Relaxed structures from a DFT study of Sb on Si's site in Si (Fd-3m)

They can include metastable forms and reference structures, such as a clean host or a free molecule. Learned potentials proposed many of the starting structures, and made any amorphous part.

A periodic cell (SbSi53, charge +1), relaxed in r2SCAN:
54
Lattice="8.1665 -8.1665 0 8.1665 0 8.1665 0 -8.1665 8.1665" pbc="T T T"
Si 4.765 -3.4 2.037
Si 7.388 -6.033 2.146
Si 2.136 -0.775 2.146
Si 8.82 -10.228 3.425
Si 6.102 -7.515 3.425
Si 3.402 -4.764 3.394
Si 4.771 -6.113 4.747
Si 2.052 -3.395 4.747
Si 7.479 -3.406 4.748
Si 4.761 -0.688 4.748
Si 7.485 -8.848 4.777
Si 10.208 -6.123 4.776
Si 8.838 -12.899 6.095
Si 6.12 -10.213 6.133
Si 11.566 -10.202 6.122
Si 3.436 -7.497 6.095
Si 8.847 -7.486 6.132
Si 6.131 -4.766 6.122
Si 2.178 -5.991 7.362
Si 7.359 -0.805 7.368
Si 7.493 -11.563 7.486
Si 4.773 -8.84 7.487
Si 10.209 -8.847 7.478
Si 7.487 -6.123 7.478
Si 12.923 -6.13 7.487
Si 4.766 -3.399 7.463
Si 10.203 -3.406 7.487
Sb 8.853 -15.647 8.81
Si 6.106 -12.911 8.838
Si 3.423 -10.225 8.838
Si 8.85 -10.201 8.847
Si 6.134 -7.482 8.847
Si 11.561 -7.487 8.848
Si 8.846 -4.77 8.847
Si 11.604 -12.896 8.874
Si 14.261 -10.237 8.875
Si 10.208 -11.554 10.203
Si 7.487 -8.846 10.198
Si 12.912 -8.848 10.203
Si 4.78 -6.125 10.203
Si 10.209 -6.123 10.201
Si 7.486 -3.418 10.203
Si 11.59 -15.626 11.592
Si 8.871 -12.91 11.591
Si 14.291 -12.93 11.583
Si 6.129 -10.205 11.561
Si 11.568 -10.21 11.584
Si 8.847 -7.485 11.559
Si 12.93 -11.57 12.932
Si 10.201 -8.837 12.919
Si 7.495 -6.131 12.919
Si 14.263 -15.639 14.263
Si 11.572 -12.926 14.3
Si 8.858 -10.235 14.262

A periodic cell (SbSi127, charge +1), relaxed in r2SCAN:
128
Lattice="10.8887 -10.8887 0 10.8887 0 10.8887 0 -10.8887 10.8887" pbc="T T T"
Si 7.471 -6.109 2.051
Si 4.78 -3.418 2.051
Si 10.09 -8.726 2.158
Si 2.163 -0.799 2.159
Si 11.556 -12.961 3.436
Si 8.816 -10.22 3.435
Si 6.118 -7.487 3.402
Si 3.402 -4.771 3.402
Si 10.208 -11.569 4.776
Si 7.472 -8.839 4.778
Si 12.931 -8.847 4.777
Si 4.765 -6.124 4.765
Si 10.2 -6.11 4.779
Si 2.05 -3.417 4.778
Si 7.485 -3.404 4.766
Si 4.779 -0.689 4.779
Si 11.563 -15.65 6.124
Si 8.844 -12.934 6.13
Si 14.29 -12.928 6.132
Si 6.127 -10.214 6.124
Si 11.569 -10.208 6.131
Si 3.402 -7.486 6.12
Si 8.849 -7.488 6.131
Si 6.125 -4.764 6.126
Si 10.209 -14.289 7.491
Si 7.488 -11.569 7.49
Si 12.93 -11.568 7.491
Si 4.781 -8.84 7.47
Si 10.209 -8.848 7.491
Si 15.65 -8.848 7.49
Si 2.049 -6.108 7.47
Si 7.486 -6.125 7.486
Si 12.93 -6.126 7.49
Si 4.764 -3.403 7.486
Si 10.201 -3.419 7.471
Si 7.47 -0.688 7.471
Si 11.557 -18.34 8.814
Si 8.844 -15.65 8.847
Si 14.291 -15.647 8.848
Si 6.127 -12.933 8.847
Si 11.569 -12.928 8.85
Si 17.008 -12.929 8.848
Si 3.436 -10.22 8.815
Si 8.848 -10.208 8.85
Si 14.29 -10.207 8.85
Si 6.13 -7.486 8.848
Si 11.57 -7.487 8.85
Si 8.848 -4.769 8.848
Si 2.155 -8.733 10.094
Si 10.096 -0.792 10.093
Si 10.212 -17.002 10.211
Si 7.489 -14.289 10.211
Si 12.932 -14.288 10.209
Si 4.776 -11.566 10.211
Si 10.21 -11.568 10.211
Si 15.649 -11.57 10.209
Si 7.49 -8.846 10.209
Si 12.93 -8.848 10.21
Si 18.362 -8.849 10.21
Si 4.78 -6.109 10.202
Si 10.208 -6.129 10.209
Si 15.65 -6.127 10.212
Si 7.472 -3.417 10.202
Si 12.928 -3.415 10.21
Sb 11.571 -21.097 11.578
Si 8.812 -18.339 11.554
Si 14.324 -18.342 11.581
Si 6.125 -15.652 11.564
Si 17.014 -15.652 11.577
Si 11.572 -15.646 11.57
Si 3.438 -12.965 11.554
Si 19.705 -12.961 11.581
Si 8.849 -12.928 11.571
Si 14.29 -12.929 11.572
Si 6.132 -10.205 11.57
Si 11.569 -10.208 11.57
Si 17.008 -10.211 11.57
Si 8.848 -7.487 11.572
Si 14.289 -7.488 11.571
Si 11.566 -4.77 11.57
Si 12.931 -17.004 12.931
Si 10.21 -14.288 12.93
Si 15.65 -14.29 12.932
Si 7.489 -11.567 12.93
Si 12.93 -11.568 12.931
Si 18.366 -11.57 12.932
Si 4.774 -8.846 12.931
Si 10.209 -8.848 12.93
Si 15.65 -8.849 12.93
Si 7.488 -6.127 12.932
Si 12.928 -6.128 12.93
Si 10.208 -3.411 12.931
Si 14.325 -21.082 14.326
Si 17.017 -18.372 14.297
Si 11.583 -18.342 14.326
Si 19.733 -15.655 14.296
Si 8.848 -15.645 14.29
Si 14.293 -15.65 14.297
Si 6.132 -12.929 14.29
Si 11.57 -12.928 14.291
Si 17.01 -12.933 14.296
Si 8.85 -10.207 14.291
Si 14.29 -10.208 14.291
Si 11.569 -7.488 14.291
Si 15.653 -17.013 15.654
Si 12.929 -14.288 15.652
Si 18.374 -14.291 15.654
Si 10.209 -11.568 15.651
Si 15.65 -11.568 15.652
Si 7.489 -8.848 15.652
Si 12.93 -8.847 15.651
Si 10.21 -6.128 15.652
Si 17.012 -21.09 17.013
Si 14.295 -18.37 17.018
Si 19.733 -18.372 17.013
Si 11.576 -15.654 17.013
Si 17.013 -15.652 17.015
Si 8.848 -12.929 17.008
Si 14.294 -12.932 17.013
Si 11.57 -10.208 17.008
Si 18.375 -17.013 18.376
Si 15.653 -14.291 18.376
Si 12.929 -11.567 18.366
Si 10.21 -8.849 18.366
Si 19.702 -21.083 19.703
Si 17.011 -18.371 19.734
Si 14.295 -15.655 19.735
Si 11.582 -12.964 19.703

A periodic cell (SbSi53, charge +1), relaxed in HSE06:
54
Lattice="8.1665 -8.1665 0 8.1665 0 8.1665 0 -8.1665 8.1665" pbc="T T T"
Si 4.765 -3.401 2.034
Si 7.395 -6.036 2.136
Si 2.133 -0.769 2.136
Si 8.826 -10.226 3.422
Si 6.106 -7.508 3.422
Si 3.402 -4.764 3.394
Si 4.769 -6.116 4.748
Si 2.05 -3.397 4.749
Si 7.482 -3.404 4.749
Si 4.762 -0.684 4.75
Si 7.486 -8.847 4.773
Si 10.208 -6.125 4.771
Si 8.839 -12.903 6.098
Si 6.124 -10.211 6.135
Si 11.566 -10.202 6.123
Si 3.431 -7.495 6.098
Si 8.846 -7.485 6.131
Si 6.131 -4.767 6.123
Si 2.162 -6.005 7.372
Si 7.37 -0.794 7.378
Si 7.494 -11.564 7.487
Si 4.771 -8.84 7.486
Si 10.208 -8.845 7.479
Si 7.488 -6.124 7.48
Si 12.924 -6.13 7.486
Si 4.766 -3.4 7.465
Si 10.203 -3.406 7.487
Sb 8.851 -15.648 8.821
Si 6.106 -12.912 8.837
Si 3.422 -10.225 8.837
Si 8.848 -10.2 8.848
Si 6.133 -7.484 8.847
Si 11.562 -7.487 8.848
Si 8.846 -4.768 8.848
Si 11.598 -12.902 8.868
Si 14.265 -10.233 8.871
Si 10.207 -11.557 10.201
Si 7.489 -8.844 10.201
Si 12.917 -8.846 10.203
Si 4.778 -6.125 10.201
Si 10.208 -6.124 10.199
Si 7.487 -3.414 10.202
Si 11.589 -15.63 11.588
Si 8.867 -12.912 11.589
Si 14.29 -12.928 11.581
Si 6.127 -10.205 11.561
Si 11.569 -10.21 11.58
Si 8.849 -7.485 11.562
Si 12.93 -11.568 12.935
Si 10.203 -8.84 12.92
Si 7.493 -6.13 12.919
Si 14.266 -15.641 14.267
Si 11.57 -12.928 14.3
Si 8.856 -10.232 14.267

A periodic cell (SbSi53, net moment 1 μB), relaxed in HSE06:
54
Lattice="8.1665 -8.1665 0 8.1665 0 8.1665 0 -8.1665 8.1665" pbc="T T T"
Si 4.765 -3.395 2.034
Si 7.383 -6.017 2.133
Si 2.143 -0.773 2.131
Si 8.827 -10.217 3.424
Si 6.107 -7.501 3.424
Si 3.404 -4.756 3.403
Si 4.77 -6.11 4.749
Si 2.048 -3.389 4.749
Si 7.486 -8.841 4.764
Si 10.208 -6.117 4.763
Si 7.481 -3.397 4.751
Si 4.762 -0.677 4.751
Si 8.837 -12.896 6.103
Si 6.124 -10.201 6.136
Si 11.566 -10.195 6.128
Si 3.431 -7.49 6.103
Si 8.847 -7.479 6.129
Si 6.13 -4.76 6.129
Si 2.161 -5.999 7.366
Si 7.371 -0.787 7.372
Si 7.489 -11.556 7.483
Si 4.771 -8.836 7.483
Si 10.208 -8.84 7.477
Si 7.487 -6.117 7.477
Si 12.924 -6.119 7.483
Si 4.766 -3.393 7.468
Si 10.207 -3.4 7.483
Sb 8.849 -15.641 8.829
Si 6.105 -12.903 8.84
Si 3.424 -10.219 8.84
Si 8.846 -10.195 8.849
Si 6.132 -7.479 8.849
Si 11.563 -7.479 8.849
Si 8.847 -4.761 8.85
Si 11.595 -12.898 8.871
Si 14.268 -10.223 8.874
Si 10.207 -11.552 10.199
Si 7.486 -8.841 10.199
Si 12.918 -8.84 10.201
Si 4.775 -6.117 10.199
Si 10.211 -6.114 10.199
Si 7.487 -3.405 10.201
Si 11.589 -15.627 11.591
Si 8.864 -12.905 11.592
Si 14.291 -12.923 11.582
Si 6.125 -10.199 11.569
Si 11.567 -10.202 11.582
Si 8.848 -7.478 11.562
Si 12.931 -11.561 12.932
Si 10.205 -8.834 12.917
Si 7.492 -6.121 12.916
Si 14.267 -15.633 14.271
Si 11.569 -12.923 14.301
Si 8.857 -10.225 14.271

A periodic cell (SbSi53, charge +1), relaxed in DD-RSH-CAM:
54
Lattice="8.1665 -8.1665 0 8.1665 0 8.1665 0 -8.1665 8.1665" pbc="T T T"
Si 4.765 -3.4 2.037
Si 7.388 -6.033 2.146
Si 2.136 -0.775 2.146
Si 8.82 -10.228 3.425
Si 6.102 -7.515 3.425
Si 3.402 -4.764 3.394
Si 4.771 -6.113 4.747
Si 2.052 -3.395 4.747
Si 7.479 -3.406 4.748
Si 4.761 -0.688 4.748
Si 7.485 -8.848 4.777
Si 10.208 -6.123 4.776
Si 8.838 -12.899 6.095
Si 6.12 -10.213 6.133
Si 11.566 -10.202 6.122
Si 3.436 -7.497 6.095
Si 8.847 -7.486 6.132
Si 6.131 -4.766 6.122
Si 2.178 -5.991 7.362
Si 7.359 -0.805 7.368
Si 7.493 -11.563 7.486
Si 4.773 -8.84 7.487
Si 10.209 -8.847 7.478
Si 7.487 -6.123 7.478
Si 12.923 -6.13 7.487
Si 4.766 -3.399 7.463
Si 10.203 -3.406 7.487
Sb 8.853 -15.647 8.81
Si 6.106 -12.911 8.838
Si 3.423 -10.225 8.838
Si 8.85 -10.201 8.847
Si 6.134 -7.482 8.847
Si 11.561 -7.487 8.848
Si 8.846 -4.77 8.847
Si 11.604 -12.896 8.874
Si 14.261 -10.237 8.875
Si 10.208 -11.554 10.203
Si 7.487 -8.846 10.198
Si 12.912 -8.848 10.203
Si 4.78 -6.125 10.203
Si 10.209 -6.123 10.201
Si 7.486 -3.418 10.203
Si 11.59 -15.626 11.592
Si 8.871 -12.91 11.591
Si 14.291 -12.93 11.583
Si 6.129 -10.205 11.561
Si 11.568 -10.21 11.584
Si 8.847 -7.485 11.559
Si 12.93 -11.57 12.932
Si 10.201 -8.837 12.919
Si 7.495 -6.131 12.919
Si 14.263 -15.639 14.263
Si 11.572 -12.926 14.3
Si 8.858 -10.235 14.262

A periodic cell (SbSi53, net moment 1 μB), relaxed in DD-RSH-CAM:
54
Lattice="8.1665 -8.1665 0 8.1665 0 8.1665 0 -8.1665 8.1665" pbc="T T T"
Si 4.765 -3.393 2.036
Si 7.377 -6.014 2.145
Si 2.146 -0.778 2.143
Si 8.822 -10.221 3.426
Si 6.102 -7.507 3.429
Si 3.404 -4.756 3.402
Si 4.77 -6.107 4.749
Si 2.052 -3.388 4.747
Si 7.48 -3.398 4.75
Si 4.76 -0.681 4.747
Si 7.485 -8.842 4.767
Si 10.208 -6.115 4.768
Si 8.837 -12.892 6.099
Si 6.123 -10.204 6.135
Si 11.565 -10.194 6.128
Si 3.433 -7.49 6.101
Si 8.847 -7.48 6.13
Si 6.132 -4.761 6.129
Si 2.176 -5.983 7.357
Si 7.359 -0.798 7.364
Si 7.49 -11.556 7.482
Si 4.772 -8.837 7.482
Si 10.209 -8.839 7.477
Si 7.489 -6.117 7.477
Si 12.924 -6.12 7.482
Si 4.766 -3.394 7.463
Si 10.206 -3.399 7.484
Sb 8.852 -15.639 8.823
Si 6.103 -12.901 8.838
Si 3.424 -10.219 8.84
Si 8.848 -10.195 8.849
Si 6.133 -7.479 8.848
Si 11.563 -7.478 8.849
Si 8.849 -4.763 8.849
Si 11.601 -12.891 8.878
Si 14.263 -10.228 8.877
Si 10.207 -11.549 10.201
Si 7.485 -8.842 10.197
Si 12.915 -8.841 10.2
Si 4.779 -6.118 10.2
Si 10.211 -6.114 10.199
Si 7.487 -3.409 10.199
Si 11.59 -15.621 11.594
Si 8.868 -12.902 11.595
Si 14.292 -12.923 11.584
Si 6.127 -10.2 11.568
Si 11.567 -10.201 11.585
Si 8.847 -7.479 11.561
Si 12.93 -11.563 12.931
Si 10.202 -8.833 12.917
Si 7.493 -6.122 12.916
Si 14.263 -15.633 14.266
Si 11.57 -12.921 14.303
Si 8.858 -10.227 14.269
